Relaxed structures: MgF2

In MgF2, one Mg atom in 8 was replaced by Zn or In. All runs used one cell of 24 atoms, in which the atoms and the lattice relaxed.

MgF2 (P42/mnm), relaxed in r2SCAN:
{"group": "P4_2/mnm", "cell": {"a": 4.622, "c": 3.046}, "sites": [["F", "4g", 0.197, 0.197, 0.5], ["Mg", "2a", 0, 0, 0]]}

Zn substituting for Mg in MgF2 (P42/mnm), 1 in 8, relaxed in r2SCAN:
{"group": "Immm", "cell": {"a": 6.549, "b": 6.555, "c": 12.227}, "sites": [["F", "4e", 0.1966, 0, 0], ["F", "4f", 0.1939, 0, 0.5], ["F", "8l", 0, 0.301, 0.1281], ["F", "8l", 0, 0.303, 0.3754], ["F", "8m", 0.1971, 0, 0.2499], ["Mg", "2b", 0, 0.5, 0.5], ["Mg", "4i", 0, 0, 0.125], ["Mg", "4i", 0, 0, 0.3741], ["Mg", "4j", 0, 0.5, 0.251], ["Zn", "2d", 0, 0.5, 0]]}

Zn substituting for Mg in MgF2 (P42/mnm), 1 in 8, relaxed in PBEsol:
{"group": "Immm", "cell": {"a": 6.57, "b": 6.58, "c": 12.285}, "sites": [["F", "4e", 0.1963, 0, 0], ["F", "4f", 0.1936, 0, 0.5], ["F", "8l", 0, 0.3016, 0.1278], ["F", "8l", 0, 0.3034, 0.3753], ["F", "8m", 0.1966, 0, 0.2497], ["Mg", "2b", 0, 0.5, 0.5], ["Mg", "4i", 0, 0, 0.1248], ["Mg", "4i", 0, 0, 0.374], ["Mg", "4j", 0, 0.5, 0.2509], ["Zn", "2d", 0, 0.5, 0]]}

In substituting for Mg in MgF2 (P42/mnm), 1 in 8, spin-polarized, relaxed in r2SCAN:
{"group": "Immm", "cell": {"a": 6.64, "b": 6.706, "c": 12.51}, "sites": [["F", "4g", 0, 0.1759, 0], ["F", "4h", 0, 0.1922, 0.5], ["F", "8l", 0, 0.1978, 0.2489], ["F", "8m", 0.1956, 0.5, 0.3783], ["F", "8m", 0.208, 0.5, 0.1447], ["In", "2d", 0, 0.5, 0], ["Mg", "2b", 0, 0.5, 0.5], ["Mg", "4i", 0, 0, 0.1288], ["Mg", "4i", 0, 0, 0.3722], ["Mg", "4j", 0, 0.5, 0.2578]]}

In substituting for Mg in MgF2 (P42/mnm), 1 in 8, spin-polarized, relaxed in PBEsol:
{"group": "Immm", "cell": {"a": 6.665, "b": 6.722, "c": 12.558}, "sites": [["F", "4g", 0, 0.1761, 0], ["F", "4h", 0, 0.192, 0.5], ["F", "8l", 0, 0.1973, 0.2492], ["F", "8m", 0.1952, 0.5, 0.3781], ["F", "8m", 0.2073, 0.5, 0.1437], ["In", "2d", 0, 0.5, 0], ["Mg", "2b", 0, 0.5, 0.5], ["Mg", "4i", 0, 0, 0.129], ["Mg", "4i", 0, 0, 0.3726], ["Mg", "4j", 0, 0.5, 0.2575]]}
